Relaxed structures: ZnCd7SeTe7

In ZnCd7SeTe7, every Zn atom was replaced by Mg, Mn or Hg. Each began in the structure of ZnCd7SeTe7, and the atoms and the lattice relaxed within its symmetry.

ZnCd7SeTe7 (Pmm2), relaxed in HSE06 (VASP):
{"group": "Pmm2", "cell": {"a": 4.563, "b": 9.162, "c": 12.906}, "sites": [["Cd", "1c", 0.5, 0, 0.5036], ["Cd", "1c", 0.5, 0, 0.9991], ["Cd", "1d", 0.5, 0.5, 0.5015], ["Cd", "2g", 0, 0.2539, 0.243], ["Cd", "2g", 0, 0.2673, 0.7618], ["Se", "1b", 0, 0.5, 0.8897], ["Te", "1a", 0, 0, 0.3706], ["Te", "1a", 0, 0, 0.873], ["Te", "1b", 0, 0.5, 0.3739], ["Te", "2h", 0.5, 0.2537, 0.6317], ["Te", "2h", 0.5, 0.2638, 0.1128], ["Zn", "1d", 0.5, 0.5, 0.9898]]}

MgCd7SeTe7 (Pmm2), relaxed in PBEsol (VASP):
{"group": "Pmm2", "cell": {"a": 4.557, "b": 9.11, "c": 12.827}, "sites": [["Cd", "1c", 0.5, 0, 0.0022], ["Cd", "1c", 0.5, 0, 0.5037], ["Cd", "1d", 0.5, 0.5, 0.5009], ["Cd", "2g", 0, 0.2513, 0.2463], ["Cd", "2g", 0, 0.2614, 0.758], ["Mg", "1d", 0.5, 0.5, 0.9823], ["Se", "1b", 0, 0.5, 0.8797], ["Te", "1a", 0, 0, 0.3743], ["Te", "1a", 0, 0, 0.8754], ["Te", "1b", 0, 0.5, 0.3748], ["Te", "2h", 0.5, 0.2528, 0.6304], ["Te", "2h", 0.5, 0.2589, 0.1186]]}

MgCd7SeTe7 (Pmm2), relaxed in r2SCAN (VASP):
{"group": "Pmm2", "cell": {"a": 4.593, "b": 9.195, "c": 12.949}, "sites": [["Cd", "1c", 0.5, 0, 0.002], ["Cd", "1c", 0.5, 0, 0.504], ["Cd", "1d", 0.5, 0.5, 0.5008], ["Cd", "2g", 0, 0.2513, 0.2457], ["Cd", "2g", 0, 0.2623, 0.7587], ["Mg", "1d", 0.5, 0.5, 0.9828], ["Se", "1b", 0, 0.5, 0.8815], ["Te", "1a", 0, 0, 0.374], ["Te", "1a", 0, 0, 0.875], ["Te", "1b", 0, 0.5, 0.3745], ["Te", "2h", 0.5, 0.2533, 0.6307], ["Te", "2h", 0.5, 0.2596, 0.1175]]}

MnCd7SeTe7 (Pmm2), spin-polarized, relaxed in PBEsol (VASP):
{"group": "Pmm2", "cell": {"a": 4.543, "b": 9.072, "c": 12.752}, "sites": [["Cd", "1c", 0.5, 0, 0.0028], ["Cd", "1c", 0.5, 0, 0.5034], ["Cd", "1d", 0.5, 0.5, 0.5014], ["Cd", "2g", 0, 0.2529, 0.2436], ["Cd", "2g", 0, 0.2644, 0.7609], ["Mn", "1d", 0.5, 0.5, 0.9819], ["Se", "1b", 0, 0.5, 0.8874], ["Te", "1a", 0, 0, 0.3719], ["Te", "1a", 0, 0, 0.8759], ["Te", "1b", 0, 0.5, 0.3746], ["Te", "2h", 0.5, 0.2531, 0.6319], ["Te", "2h", 0.5, 0.2659, 0.114]]}

MnCd7SeTe7 (Pmm2), spin-polarized, relaxed in r2SCAN (VASP):
{"group": "Pmm2", "cell": {"a": 4.59, "b": 9.176, "c": 12.906}, "sites": [["Cd", "1c", 0.5, 0, 0.0022], ["Cd", "1c", 0.5, 0, 0.5037], ["Cd", "1d", 0.5, 0.5, 0.5012], ["Cd", "2g", 0, 0.2524, 0.2445], ["Cd", "2g", 0, 0.2635, 0.76], ["Mn", "1d", 0.5, 0.5, 0.9827], ["Se", "1b", 0, 0.5, 0.8848], ["Te", "1a", 0, 0, 0.3727], ["Te", "1a", 0, 0, 0.8755], ["Te", "1b", 0, 0.5, 0.3746], ["Te", "2h", 0.5, 0.2533, 0.6315], ["Te", "2h", 0.5, 0.2631, 0.1154]]}

Cd7HgSeTe7 (Pmm2), relaxed in PBEsol (VASP):
{"group": "Pmm2", "cell": {"a": 4.57, "b": 9.137, "c": 12.864}, "sites": [["Cd", "1c", 0.5, 0, 0.5045], ["Cd", "1c", 0.5, 0, 0.9977], ["Cd", "1d", 0.5, 0.5, 0.5003], ["Cd", "2g", 0, 0.2502, 0.248], ["Cd", "2g", 0, 0.2621, 0.7563], ["Hg", "1d", 0.5, 0.5, 0.9904], ["Se", "1b", 0, 0.5, 0.8754], ["Te", "1a", 0, 0, 0.3759], ["Te", "1a", 0, 0, 0.8725], ["Te", "1b", 0, 0.5, 0.3743], ["Te", "2h", 0.5, 0.2521, 0.121], ["Te", "2h", 0.5, 0.2532, 0.6293]]}

Cd7HgSeTe7 (Pmm2), relaxed in r2SCAN (VASP):
{"group": "Pmm2", "cell": {"a": 4.614, "b": 9.225, "c": 12.992}, "sites": [["Cd", "1c", 0.5, 0, 0.5045], ["Cd", "1c", 0.5, 0, 0.9975], ["Cd", "1d", 0.5, 0.5, 0.5004], ["Cd", "2g", 0, 0.2505, 0.2479], ["Cd", "2g", 0, 0.2622, 0.7565], ["Hg", "1d", 0.5, 0.5, 0.9905], ["Se", "1b", 0, 0.5, 0.8751], ["Te", "1a", 0, 0, 0.3757], ["Te", "1a", 0, 0, 0.8726], ["Te", "1b", 0, 0.5, 0.3744], ["Te", "2h", 0.5, 0.2521, 0.1209], ["Te", "2h", 0.5, 0.2533, 0.6294]]}
